Relaxed structures: Ba2SrCaS4

In Ba2SrCaS4, one S atom in 16 (next to 3 Ba, 1 Ca and 2 Sr) was replaced by P, Cl or As. All runs used one cell of 32 atoms, in which the atoms and the lattice relaxed.

Ba2SrCaS4 (P2/m), relaxed in r2SCAN+D4:
{"group": "P2/m", "cell": {"a": 7.497, "b": 4.329, "c": 7.535, "beta": 109.35}, "sites": [["Ba", "1a", 0, 0, 0], ["Ba", "1e", 0.5, 0.5, 0], ["Ca", "1g", 0.5, 0, 0.5], ["S", "2m", 0.2496, 0, 0.731], ["S", "2n", 0.263, 0.5, 0.2724], ["Sr", "1f", 0, 0.5, 0.5]]}

P substituting for S (next to 3 Ba, 1 Ca and 2 Sr) in Ba2SrCaS4 (P2/m), 1 in 16, spin-polarized, relaxed in r2SCAN:
32
Lattice="5.0229 0 7.1022 -7.5463 8.736 0.0094 -7.5463 -8.736 0.0094" pbc="T T T"
Ba -3.756 -2.215 0.007
Ba -7.587 0 0.009
Ba -0.001 0 0.019
Ba -3.756 2.215 0.007
S -6.259 -6.547 1.949
S -2.569 -4.392 1.905
S -6.243 -2.177 1.935
S -10.111 0 1.928
S -2.551 0 1.931
S -6.243 2.177 1.935
S -2.569 4.392 1.905
S -6.259 6.547 1.949
Ca -5.045 -4.373 3.566
Sr -1.291 -2.253 3.553
Sr -8.798 -2.174 3.567
Ca -12.519 0 3.573
Ca -5.036 0 3.553
Sr -8.798 2.174 3.567
Sr -1.291 2.253 3.553
Ca -5.045 4.373 3.566
S -3.793 -6.539 5.188
S -7.504 -4.346 5.207
S -3.844 -2.198 5.173
S -7.509 0 5.206
P 0.053 0 5.169
S -3.844 2.198 5.173
S -7.504 4.346 5.207
S -3.793 6.539 5.188
Ba -2.514 -4.356 7.109
Ba -6.309 -2.175 7.115
Ba -6.309 2.175 7.115
Ba -2.514 4.356 7.109

P substituting for S (next to 3 Ba, 1 Ca and 2 Sr) in Ba2SrCaS4 (P2/m), 1 in 16, spin-polarized, relaxed in PBEsol:
32
Lattice="4.9597 0 7.0015 -7.4504 8.6209 0.0085 -7.4504 -8.6209 0.0085" pbc="T T T"
Ba -0.003 0 0.02
S -6.18 -6.463 1.922
S -2.539 -4.332 1.873
S -6.162 -2.148 1.905
S -9.978 0 1.894
S -2.519 0 1.904
S -6.162 2.148 1.905
S -2.539 4.332 1.873
S -6.18 6.463 1.922
Ca -4.981 -4.315 3.516
Sr -1.276 -2.219 3.503
Sr -8.685 -2.146 3.515
Ca -12.357 0 3.524
Ca -4.973 0 3.504
Sr -8.685 2.146 3.515
Sr -1.276 2.219 3.503
Ca -4.981 4.315 3.516
S -3.743 -6.452 5.115
S -7.409 -4.29 5.136
S -3.797 -2.169 5.104
S -7.415 0 5.134
P 0.055 0 5.089
S -3.797 2.169 5.104
S -7.409 4.29 5.136
S -3.743 6.452 5.115
Ba -2.481 -4.298 7.007
Ba 1.25 -2.178 7.005
Ba -6.229 -2.146 7.013
Ba -2.524 0 7.006
Ba -6.229 2.146 7.013
Ba 1.25 2.178 7.005
Ba -2.481 4.298 7.007

P substituting for S (next to 3 Ba, 1 Ca and 2 Sr) in Ba2SrCaS4 (P2/m), 1 in 16, spin-polarized, relaxed in r2SCAN+D4:
32
Lattice="5.0066 0 7.0822 -7.5221 8.7085 0.0096 -7.5221 -8.7085 0.0096" pbc="T T T"
Ba -3.744 -2.206 0.007
Ba -7.563 0 0.01
Ba -0.001 0 0.018
Ba -3.744 2.206 0.007
S -6.239 -6.526 1.944
S -2.562 -4.378 1.901
S -6.222 -2.17 1.932
S -10.081 0 1.925
S -2.543 0 1.928
S -6.222 2.17 1.932
S -2.562 4.378 1.901
S -6.239 6.526 1.944
Sr -1.286 -2.246 3.543
Ca -5.019 0 3.544
Sr -1.286 2.246 3.543
Ca -5.028 -4.359 3.556
Sr -8.77 -2.167 3.557
Ca -12.479 0 3.562
Sr -8.77 2.167 3.557
Ca -5.028 4.359 3.556
S -3.782 -6.518 5.172
S -7.48 -4.332 5.192
S -3.832 -2.19 5.157
S -7.485 0 5.19
P 0.052 0 5.154
S -3.832 2.19 5.157
S -7.48 4.332 5.192
S -3.782 6.518 5.172
Ba -2.507 -4.342 7.089
Ba -6.289 -2.168 7.095
Ba -6.289 2.168 7.095
Ba -2.507 4.342 7.089

P substituting for S (next to 3 Ba, 1 Ca and 2 Sr) in Ba2SrCaS4 (P2/m), 1 in 16, spin-polarized, relaxed in HSE06:
32
Lattice="5.0167 0 7.0871 -7.5362 8.7265 0.0089 -7.5362 -8.7265 0.0089" pbc="T T T"
Ba -3.75 -2.216 0.006
Ba -0.002 0 0.021
Ba -3.75 2.216 0.006
S -6.253 -6.539 1.938
S -2.563 -4.389 1.896
S -6.236 -2.175 1.924
S -10.096 0 1.918
S -2.548 0 1.918
S -6.236 2.175 1.924
S -2.563 4.389 1.896
S -6.253 6.539 1.938
Sr -1.291 -2.254 3.544
Ca -5.028 0 3.543
Sr -1.291 2.254 3.544
Ca -5.038 -4.37 3.557
Sr -8.786 -2.171 3.56
Ca -12.498 0 3.565
Sr -8.786 2.171 3.56
Ca -5.038 4.37 3.557
S -3.786 -6.532 5.184
S -7.497 -4.341 5.201
S -3.836 -2.195 5.169
S -7.501 0 5.2
P 0.053 0 5.16
S -3.836 2.195 5.169
S -7.497 4.341 5.201
S -3.786 6.532 5.184
Ba -2.511 -4.351 7.094
Ba -6.301 -2.172 7.099
Ba -2.56 0 7.094
Ba -6.301 2.172 7.099
Ba -2.511 4.351 7.094

Cl substituting for S (next to 3 Ba, 1 Ca and 2 Sr) in Ba2SrCaS4 (P2/m), 1 in 16, relaxed in r2SCAN:
32
Lattice="5.008 0 7.1307 -7.513 8.6542 0.0016 -7.513 -8.6542 0.0016" pbc="T T T"
Ba -15.019 0 0.006
Ba -3.735 -2.206 0.054
Ba -7.574 0 0.06
Ba -3.735 2.206 0.054
S -2.562 -4.344 1.916
S -6.215 -2.161 1.938
S -10.043 0 1.91
S -2.543 0 1.936
S -6.215 2.161 1.938
S -2.562 4.344 1.916
S -6.222 -6.517 1.981
S -6.222 6.517 1.981
Sr -1.299 -2.235 3.52
Ca -12.382 0 3.483
Sr -1.299 2.235 3.52
Ca -5.021 -4.347 3.575
Sr -8.757 -2.165 3.577
Ca -5.01 0 3.576
Sr -8.757 2.165 3.577
Ca -5.021 4.347 3.575
S -3.823 -6.514 5.183
S -7.471 -4.361 5.214
S -3.778 -2.157 5.193
S -7.467 0 5.205
Cl 0.033 0 5.181
S -3.778 2.157 5.193
S -7.471 4.361 5.214
S -3.823 6.514 5.183
Ba -2.5 -4.332 7.131
Ba -6.272 -2.164 7.113
Ba -6.272 2.164 7.113
Ba -2.5 4.332 7.131

Cl substituting for S (next to 3 Ba, 1 Ca and 2 Sr) in Ba2SrCaS4 (P2/m), 1 in 16, relaxed in PBEsol:
32
Lattice="4.9436 0 7.0301 -7.415 8.5414 0.0006 -7.415 -8.5414 0.0006" pbc="T T T"
Ba -14.823 0 0.004
Ba -3.687 -2.175 0.051
Ba -7.472 0 0.056
Ba -3.687 2.175 0.051
S -6.14 -6.431 1.948
S -2.529 -4.286 1.885
S -6.134 -2.133 1.907
S -9.91 0 1.877
S -2.51 0 1.905
S -6.134 2.133 1.907
S -2.529 4.286 1.885
S -6.14 6.431 1.948
Ca -12.227 0 3.436
Ca -4.954 -4.289 3.523
Sr -1.28 -2.203 3.472
Sr -8.643 -2.137 3.524
Ca -4.945 0 3.525
Sr -8.643 2.137 3.524
Sr -1.28 2.203 3.472
Ca -4.954 4.289 3.523
S -3.771 -6.428 5.112
S -7.373 -4.303 5.143
S -3.729 -2.129 5.123
S -7.37 0 5.133
Cl 0.036 0 5.109
S -3.729 2.129 5.123
S -7.373 4.303 5.143
S -3.771 6.428 5.112
Ba -2.467 -4.276 7.029
Ba -6.189 -2.135 7.012
Ba -6.189 2.135 7.012
Ba -2.467 4.276 7.029

Cl substituting for S (next to 3 Ba, 1 Ca and 2 Sr) in Ba2SrCaS4 (P2/m), 1 in 16, relaxed in r2SCAN+D4:
32
Lattice="4.9918 0 7.1103 -7.4881 8.6253 0.0012 -7.4881 -8.6253 0.0012" pbc="T T T"
Ba -14.969 0 0.005
Ba -3.723 -2.197 0.053
Ba -7.547 0 0.058
Ba -3.723 2.197 0.053
S -2.554 -4.329 1.912
S -6.194 -2.154 1.934
S -10.01 0 1.904
S -2.535 0 1.931
S -6.194 2.154 1.934
S -2.554 4.329 1.912
S -6.201 -6.495 1.976
S -6.201 6.495 1.976
Sr -1.294 -2.226 3.51
Ca -12.344 0 3.474
Sr -1.294 2.226 3.51
Ca -5.003 -4.332 3.564
Sr -8.728 -2.158 3.566
Ca -4.993 0 3.566
Sr -8.728 2.158 3.566
Ca -5.003 4.332 3.564
S -3.81 -6.493 5.167
S -7.445 -4.347 5.198
S -3.766 -2.15 5.177
S -7.442 0 5.188
Cl 0.036 0 5.162
S -3.766 2.15 5.177
S -7.445 4.347 5.198
S -3.81 6.493 5.167
Ba -2.492 -4.318 7.11
Ba -6.251 -2.156 7.093
Ba -6.251 2.156 7.093
Ba -2.492 4.318 7.11

Cl substituting for S (next to 3 Ba, 1 Ca and 2 Sr) in Ba2SrCaS4 (P2/m), 1 in 16, relaxed in HSE06:
32
Lattice="4.996 0 7.1184 -7.4999 8.6425 0.0051 -7.4999 -8.6425 0.0051" pbc="T T T"
Ba -14.993 0 0.013
Ba -3.726 -2.208 0.059
Ba -7.566 0 0.067
Ba -3.726 2.208 0.059
S -2.557 -4.341 1.91
S -6.205 -2.157 1.932
S -10.026 0 1.906
S -2.539 0 1.929
S -6.205 2.157 1.932
S -2.557 4.341 1.91
S -6.213 -6.508 1.975
S -6.213 6.508 1.975
Sr -1.301 -2.236 3.512
Ca -12.357 0 3.48
Sr -1.301 2.236 3.512
Ca -5.014 -4.343 3.573
Sr -8.742 -2.161 3.577
Ca -5.003 0 3.574
Sr -8.742 2.161 3.577
Ca -5.014 4.343 3.573
S -3.819 -6.506 5.184
S -7.461 -4.355 5.215
S -3.773 -2.154 5.192
S -7.458 0 5.207
Cl 0.027 0 5.184
S -3.773 2.154 5.192
S -7.461 4.355 5.215
S -3.819 6.506 5.184
Ba -2.498 -4.324 7.121
Ba -6.264 -2.16 7.105
Ba -6.264 2.16 7.105
Ba -2.498 4.324 7.121

As substituting for S (next to 3 Ba, 1 Ca and 2 Sr) in Ba2SrCaS4 (P2/m), 1 in 16, spin-polarized, relaxed in r2SCAN:
32
Lattice="5.031 0 7.1107 -7.5574 8.7513 0.0087 -7.5574 -8.7513 0.0087" pbc="T T T"
Ba -3.751 -2.239 0.023
Ba -7.616 0 0.02
Ba -0.004 0 0.024
Ba -3.751 2.239 0.023
S -6.27 -6.553 1.945
S -2.572 -4.419 1.907
S -6.251 -2.181 1.939
S -10.127 0 1.931
S -2.556 0 1.934
S -6.251 2.181 1.939
S -2.572 4.419 1.907
S -6.27 6.553 1.945
Sr -1.307 -2.283 3.544
Sr -1.307 2.283 3.544
Ca -5.057 -4.388 3.572
Sr -8.807 -2.175 3.575
Ca -12.505 0 3.566
Ca -5.041 0 3.554
Sr -8.807 2.175 3.575
Ca -5.057 4.388 3.572
S -3.792 -6.547 5.196
S -7.515 -4.35 5.212
S -3.855 -2.205 5.176
S -7.521 0 5.211
As 0.055 0 5.168
S -3.855 2.205 5.176
S -7.515 4.35 5.212
S -3.792 6.547 5.196
Ba -2.513 -4.356 7.113
Ba -6.322 -2.175 7.118
Ba -6.322 2.175 7.118
Ba -2.513 4.356 7.113

As substituting for S (next to 3 Ba, 1 Ca and 2 Sr) in Ba2SrCaS4 (P2/m), 1 in 16, spin-polarized, relaxed in PBEsol:
32
Lattice="4.9693 0 7.0144 -7.4615 8.6313 0.0062 -7.4615 -8.6313 0.0062" pbc="T T T"
Ba -3.703 -2.203 0.022
Ba -7.512 0 0.016
Ba -0.007 0 0.024
Ba -3.703 2.203 0.022
S -6.19 -6.466 1.917
S -2.541 -4.358 1.876
S -6.171 -2.152 1.909
S -9.994 0 1.896
S -2.526 0 1.905
S -6.171 2.152 1.909
S -2.541 4.358 1.876
S -6.19 6.466 1.917
Ca -4.992 -4.328 3.523
Sr -1.292 -2.245 3.492
Sr -8.694 -2.146 3.523
Ca -12.343 0 3.513
Ca -4.977 0 3.505
Sr -8.694 2.146 3.523
Sr -1.292 2.245 3.492
Ca -4.992 4.328 3.523
S -3.741 -6.456 5.125
S -7.418 -4.295 5.141
S -3.806 -2.175 5.108
S -7.426 0 5.141
As 0.06 0 5.096
S -3.806 2.175 5.108
S -7.418 4.295 5.141
S -3.741 6.456 5.125
Ba -2.478 -4.296 7.014
Ba -6.24 -2.145 7.018
Ba -6.24 2.145 7.018
Ba -2.478 4.296 7.014

As substituting for S (next to 3 Ba, 1 Ca and 2 Sr) in Ba2SrCaS4 (P2/m), 1 in 16, spin-polarized, relaxed in r2SCAN+D4:
32
Lattice="5.0176 0 7.0901 -7.5356 8.7234 0.0075 -7.5356 -8.7234 0.0075" pbc="T T T"
Ba -3.739 -2.231 0.022
Ba -7.594 0 0.018
Ba -0.004 0 0.024
Ba -3.739 2.231 0.022
S -6.252 -6.534 1.942
S -2.565 -4.405 1.902
S -6.232 -2.174 1.932
S -10.097 0 1.924
S -2.549 0 1.928
S -6.232 2.174 1.932
S -2.565 4.405 1.902
S -6.252 6.534 1.942
Sr -1.304 -2.275 3.533
Ca -5.026 0 3.543
Sr -1.304 2.275 3.533
Ca -5.042 -4.373 3.561
Sr -8.781 -2.168 3.562
Ca -12.467 0 3.554
Sr -8.781 2.168 3.562
Ca -5.042 4.373 3.561
S -3.78 -6.526 5.179
S -7.492 -4.337 5.194
S -3.844 -2.198 5.159
S -7.498 0 5.193
As 0.055 0 5.152
S -3.844 2.198 5.159
S -7.492 4.337 5.194
S -3.78 6.526 5.179
Ba -2.504 -4.342 7.091
Ba -6.304 -2.168 7.096
Ba -6.304 2.168 7.096
Ba -2.504 4.342 7.091

As substituting for S (next to 3 Ba, 1 Ca and 2 Sr) in Ba2SrCaS4 (P2/m), 1 in 16, spin-polarized, relaxed in HSE06:
32
Lattice="5.0282 0 7.0955 -7.5504 8.7424 0.0067 -7.5504 -8.7424 0.0067" pbc="T T T"
Ba -3.745 -2.242 0.022
Ba -7.61 0 0.016
Ba -0.005 0 0.028
Ba -3.745 2.242 0.022
S -6.266 -6.547 1.935
S -2.567 -4.417 1.897
S -6.246 -2.179 1.924
S -10.114 0 1.917
S -2.554 0 1.919
S -6.246 2.179 1.924
S -2.567 4.417 1.897
S -6.266 6.547 1.935
Sr -1.31 -2.286 3.534
Ca -5.035 0 3.542
Sr -1.31 2.286 3.534
Ca -5.053 -4.385 3.563
Sr -8.797 -2.172 3.565
Ca -12.484 0 3.557
Sr -8.797 2.172 3.565
Ca -5.053 4.385 3.563
S -3.784 -6.54 5.191
S -7.509 -4.345 5.204
S -3.849 -2.203 5.17
S -7.515 0 5.203
As 0.055 0 5.157
S -3.849 2.203 5.17
S -7.509 4.345 5.204
S -3.784 6.54 5.191
Ba -2.508 -4.352 7.097
Ba -6.316 -2.173 7.1
Ba -6.316 2.173 7.1
Ba -2.508 4.352 7.097
